Crystal record: BaLuNi2O5 (P4/mmm)

The starting structure is that of BaNdFe2O5 (Pmc21), with Fe replaced by Ni, and Nd replaced by Lu. With the Lu_3 pseudopotential, Lu's bonds to O and F come out up to about 1% shorter than in all-electron runs with the same functional, and volumes up to 4% smaller.

VASP relaxed the atoms and the lattice in PBE+U, with PBE PAW potentials (O, Ni_pv, Ba_sv_GW, Lu_3), a 520 eV cutoff, Gaussian smearing of 0.05 eV, U = 6.2 eV on Ni d and 6×3×3 k-points along the computed cell's own vectors. r2SCAN was run once at that geometry, with no U, from the same starting spins. The spins are collinear and spin–orbit coupling is left out, so no moment has an orbital part. An atom's moment is the part within a sphere round it, so the atoms' moments needn't add up to the cell's. In a test, such moments on V to Ni lay typically 0.2 to 0.4 μB from measured ordered moments. In a test, a search of spin orders like the one below ended with antiparallel spins for three in four known antiferromagnets, and with parallel ones for seven in eight ferromagnets.

Computing times, on virtual CPUs of a shared server
Method | k-points | Work | Runs | Total CPU time
PBE+U (VASP) | 6×3×3 | 1 cell of 18 atoms, relaxed | 10 | 4.2 h
r2SCAN (VASP) | 6×3×3 | 1 cell of 18 atoms, fixed geometry | 1 | 47 min
A total includes any relaxation, mostly from another method's geometry, and further runs for band edges, spin states, other properties or references, whose cells and meshes can differ.

In a metal, r2SCAN tends to overstate moments. The PBE+U formation energy is against the pure elements, each relaxed by the same method but with no U on Ni. It includes the fitted corrections of Wang et al. (2021) that the Materials Project uses: −0.687 eV for each O and −2.541 eV for each Ni. In a test on known compounds, such values lay typically 0.05 eV per atom from measured enthalpies, and over 0.18 in one case of ten. It doesn't show whether the crystal is stable against other compounds.

The crystal is tetragonal, P4/mmm (No. 123), with a = 3.857 Å, c = 7.575 Å. These and the sites are of the conventional cell, and the computed one has 18 atoms.

Element | Site | Position | Spin moment in PBE+U (μB) | Spin moment in r2SCAN (μB)
O | 4i | 0, 1/2, 0.3207 | −0.07 | 0.02
O | 1a | 0, 0, 0 | 0.01 | 0.12
Ni | 2g | 0, 0, 0.2627 | 1.61 | 1.34
Ba | 1c | 1/2, 1/2, 0 | 0.00 | 0.00
Lu | 1d | 1/2, 1/2, 1/2 | 0.02 | 0.01

Net spin moment of the 18-atom cell: PBE+U gives 6.00 μB, r2SCAN gives 5.98 μB
Formation energy: PBE+U gives −2.342 eV/atom
Volume: PBE+U gives 12.52 Å³ per atom

In PBE+U the state given has parallel spins, and no gap or one of under 0.1 eV. Its spins started with sizes of 3 μB on Ni. The crystal was first relaxed from a start with parallel spins, and two other patterns of signs were then tried at that geometry. The first state is the one given. The nearest other had antiparallel spins that cancel, and lay 36 meV per atom of Ni above it. An order that wasn't tried may lie lower. The relaxation kept the symmetry of the atoms and their starting spins. Any distortions of under 0.02 Å were then averaged out. The crystal started in the space group Pmc21 and ended in P4/mmm.